Computed properties of ZnAg3 (Cmmm)

ZnAg3 was derived from AuAg3 (Cmmm; itself made from Ag by substitution) by replacing Au by Zn.

Method
We optimised the atoms and lattice with plane-wave LDA in GPAW, keeping the symmetry. We then ran r2SCAN (Quantum ESPRESSO) on the result. For comparison we relaxed it with the machine-learned potential PET-MAD-S 1.6.

Computing times, on virtual CPUs of a shared server
Method | k-points | One run
LDA (GPAW) | 7×7×12 | 2.4 min on 2 CPUs
r2SCAN (Quantum ESPRESSO) | 7×7×12 | not given
PET-MAD-S 1.6 | n/a | under 1 s on 1 CPU
One run is the wall time to compute the 4-atom cell from scratch, at fixed geometry with those k-points, plus any analysis of its bands, orbitals and charges, which differs between methods.

The density of states is a broadened average over interpolated bands, and can be 20% or more from the value at the Fermi level itself. The Fermi velocity is from interpolated bands, which at times puts it 10 to 20% too low.

Properties
Formation energy (eV/atom): LDA gives −0.030, PET-MAD-S 1.6 gives −0.011
Volume per atom (Å³): LDA gives 15.38, PET-MAD-S 1.6 gives 16.58
Bulk modulus (GPa): PET-MAD-S 1.6 gives 85
Density of states at E_F (states/eV per atom): LDA gives 0.23, r2SCAN gives 0.22
Shear modulus (GPa): PET-MAD-S 1.6 gives 29
Debye temperature from elasticity (K): PET-MAD-S 1.6 gives 227
Highest phonon at Γ (cm⁻¹): LDA gives 214, PET-MAD-S 1.6 gives 189
Mean Fermi velocity (10⁵ m/s): LDA gives 11.3, r2SCAN gives 12.3

It has no band gap in LDA, and the states at the Fermi level are mainly Ag d and Ag p. Local-orbital revPBE in the program SIESTA disagrees on the volume per atom, giving 17.75 Å³.

Stability
At 0 K, LDA finds no imaginary vibration at the zone centre.

Structure
The crystal is orthorhombic (Cmmm). Its primitive cell in extended XYZ format, in Å:
4
Lattice="-3.9786 2.7645 0 3.9786 2.7645 0 0 0 -2.7975" pbc="T T T"
Ag 1.989 1.382 0
Ag 0 0 -1.399
Ag -1.989 1.382 0
Zn 0 2.765 -1.399